Computed properties of HfNbCSn (P63mc)

The starting structure is a calculated one from the Open Quantum Materials Database.

Method
We optimised the atoms and lattice with plane-wave r2SCAN in our DFT code, keeping the symmetry. For comparison we relaxed it with PBEsol (our DFT code) and the machine-learned potential MACE-MPA-0.

Computing times, on virtual CPUs of a shared AMD EPYC server
Method | k-points | One run
r2SCAN (our DFT code) | 14×14×3 | 64 s on 1 CPU
PBEsol (our DFT code) | 14×14×3 | 50 s on 1 CPU
OFR2 (VASP) | 14×14×3 | not given
MS2 (GPAW) | 14×14×3 | not given
HSE06 (our DFT code) | 11×11×3 | 50 s on 8 CPUs
HISS (our DFT code) | 11×11×3 | 51 s on 8 CPUs
MACE-MPA-0 | n/a | under 1 s on 1 CPU
PBEsol+DMFT (w2dynamics) | 14×14×4 | not given
One run is the wall time to compute the 8-atom cell from scratch, at fixed geometry with those k-points, plus any analysis of its bands, orbitals and charges, which differs between methods. DMFT's k-points and times are for primitive cells, which can have fewer atoms, and one run covers its bands and all the iterations of its loop.

The formation energy's elemental references include diamond-cubic C. The resistivity is only the part that phonons cause in a perfect, ordered crystal, by the Boltzmann equation with harmonic phonons and no thermal expansion. In tests, half of 74 compounds measured 1.1 to 2 times r2SCAN's value, or 1.2 to 2.1 times PBEsol's, in part from their defects. A quarter measured more, carbides often several times as much, and a few about a third less than was computed. Spin-orbit coupling is left out, and can matter with Hf: in tests with Ta, W, Re, Ir and Pt, leaving it out put the resistivity 4 to 36% low. The mean over directions is the inverse of the mean conductivity, and is near a polycrystal's value.

Structure
Hexagonal, P63mc (No. 186), with a = 3.262 Å, c = 14.303 Å
C 2a (0, 0, 0.4141)
Nb 2b (1/3, 2/3, 0.3302)
Sn 2b (2/3, 1/3, 0.1693)
Hf 2b (1/3, 2/3, 0.0003)

Properties
Property | Method and value
Formation energy (eV/atom) | r2SCAN gives −0.677, PBEsol gives −0.686, MACE-MPA-0 gives −0.645
Volume per atom (Å³) | r2SCAN gives 16.48, PBEsol gives 16.13, MACE-MPA-0 gives 16.81
Resistivity from phonons at 300 K (mean over directions), in μΩ cm | r2SCAN gives 30.9, PBEsol gives 26.1
Bulk modulus (GPa) | PBEsol gives 164, MACE-MPA-0 gives 177

It has no band gap in r2SCAN, and the states at the Fermi level are mainly Nb d and Hf d. It has none in HSE06 or HISS either. Dynamical mean-field theory (PBEsol+DMFT in w2dynamics; U = 3 eV and J = 0.48 eV on Nb d) describes the paramagnet at 600 K. Such results depend on U and J. The paramagnet is a Fermi liquid. It has a mass enhancement of 1.1 and no large unscreened d moment.

Stability
At 0 K, r2SCAN finds no imaginary vibration in a supercell of 400 atoms.